Relaxed structures: ScIBr

Sheets with different numbers of (001) layers were taken from layered ScIBr, stacked as in the bulk. Indices refer to the conventional cell of the ordered crystal (P21/m). Each sheet stands free in vacuum, and its atoms and in-plane lattice relaxed.

A sheet of ScIBr (P21/m), 1 layer, relaxed in r2SCAN+D3(BJ):
6
Lattice="3.8945 0 0 0 6.664 0 0 0 16.5578" pbc="T T F"
I 0.974 0.564 6.38
Br 2.921 3.891 6.716
Sc 2.921 1.629 8.269
Sc 0.974 5.035 8.289
Br 0.974 2.773 9.842
I 2.921 6.1 10.178

A sheet of ScIBr (P21/m), 1 layer, relaxed in rVV10:
6
Lattice="3.929 0 0 0 6.7251 0 0 0 16.5578" pbc="T T F"
I 0.982 0.568 6.37
Br 2.947 3.929 6.68
Sc 2.947 1.666 8.271
Sc 0.982 5.059 8.287
Br 0.982 2.797 9.878
I 2.947 6.157 10.188

A sheet of ScIBr (P21/m), 2 layers, relaxed in r2SCAN+D3(BJ):
12
Lattice="3.8907 0 0 0 6.6689 0 0 0 23.3581" pbc="T T F"
I 0.973 0.475 6.295
Br 2.918 3.799 6.6
Sc 2.918 1.561 8.177
Sc 0.973 4.924 8.179
Br 0.973 2.688 9.765
I 2.918 6.007 10.046
I 0.973 0.763 13.312
Br 2.918 4.082 13.593
Sc 2.918 1.846 15.179
Sc 0.973 5.209 15.181
Br 0.973 2.971 16.758
I 2.918 6.295 17.063

A sheet of ScIBr (P21/m), 2 layers, relaxed in rVV10:
12
Lattice="3.9355 0 0 0 6.75 0 0 0 23.3581" pbc="T T F"
I 0.984 0.576 6.415
Br 2.952 3.95 6.581
Sc 0.984 4.966 8.232
Sc 2.952 1.791 8.266
Br 0.984 2.812 9.929
I 2.952 6.177 10.064
I 0.984 0.676 13.294
Br 2.952 4.041 13.429
Sc 2.952 1.886 15.126
Sc 0.984 5.061 15.092
Br 0.984 2.902 16.777
I 2.952 6.276 16.943

A sheet of ScIBr (P21/m), 3 layers, relaxed in r2SCAN+D3(BJ):
18
Lattice="3.8913 0 0 0 6.6749 0 0 0 30.1584" pbc="T T F"
I 0.973 0.479 6.24
Br 2.919 3.808 6.533
Sc 2.919 1.578 8.117
Sc 0.973 4.923 8.117
Br 0.973 2.695 9.71
I 2.919 6.019 9.976
I 0.973 0.673 13.269
Br 2.919 3.995 13.437
Sc 2.919 1.85 15.098
Sc 0.973 5.028 15.06
Br 0.973 2.883 16.721
I 2.919 6.204 16.889
I 0.973 0.859 20.183
Br 2.919 4.183 20.449
Sc 2.919 1.954 22.042
Sc 0.973 5.3 22.041
Br 0.973 3.069 23.625
I 2.919 6.398 23.918

A sheet of ScIBr (P21/m), 3 layers, relaxed in rVV10:
18
Lattice="3.9346 0 0 0 6.7572 0 0 0 30.1584" pbc="T T F"
I 0.984 0.566 6.384
Br 2.951 3.943 6.568
Sc 2.951 1.77 8.241
Sc 0.984 4.976 8.212
Br 0.984 2.806 9.895
I 2.951 6.177 10.049
I 0.984 0.683 13.29
Br 2.951 4.046 13.375
Sc 0.984 5.028 15.048
Sc 2.951 1.935 15.111
Br 0.984 2.916 16.784
I 2.951 6.279 16.868
I 0.984 0.786 20.109
Br 2.951 4.156 20.263
Sc 2.951 1.986 21.946
Sc 0.984 5.193 21.918
Br 0.984 3.019 23.59
I 2.951 6.397 23.774

A sheet of ScIBr (P21/m), 4 layers, relaxed in r2SCAN+D3(BJ):
24
Lattice="3.8966 0 0 0 6.6739 0 0 0 36.9587" pbc="T T F"
I 0.974 0.59 6.294
Br 2.922 3.919 6.534
Sc 0.974 4.988 8.138
Sc 2.922 1.729 8.151
Br 0.974 2.799 9.763
I 2.922 6.124 9.975
I 0.974 0.709 13.263
Br 2.922 4.03 13.385
Sc 0.974 5.024 15.023
Sc 2.922 1.914 15.073
Br 0.974 2.908 16.712
I 2.922 6.23 16.831
I 0.974 0.748 20.128
Br 2.922 4.07 20.247
Sc 2.922 1.954 21.936
Sc 0.974 5.063 21.885
Br 0.974 2.948 23.574
I 2.922 6.269 23.696
I 0.974 0.854 26.984
Br 2.922 4.179 27.195
Sc 2.922 1.99 28.821
Sc 0.974 5.249 28.807
Br 0.974 3.058 30.425
I 2.922 6.387 30.665

A sheet of ScIBr (P21/m), 4 layers, relaxed in rVV10:
24
Lattice="3.9367 0 0 0 6.7585 0 0 0 36.9587" pbc="T T F"
I 0.984 0.64 6.385
Br 2.953 4.017 6.566
Sc 2.953 1.845 8.241
Sc 0.984 5.048 8.21
Br 0.984 2.88 9.896
I 2.953 6.25 10.045
I 0.984 0.731 13.281
Br 2.953 4.094 13.364
Sc 0.984 5.074 15.036
Sc 2.953 1.982 15.101
Br 0.984 2.961 16.774
I 2.953 6.325 16.854
I 0.984 0.741 20.105
Br 2.953 4.105 20.185
Sc 2.953 1.992 21.922
Sc 0.984 5.085 21.858
Br 0.984 2.972 23.595
I 2.953 6.335 23.677
I 0.984 0.816 26.914
Br 2.953 4.186 27.063
Sc 2.953 2.018 28.748
Sc 0.984 5.221 28.718
Br 0.984 3.049 30.392
I 2.953 6.426 30.574
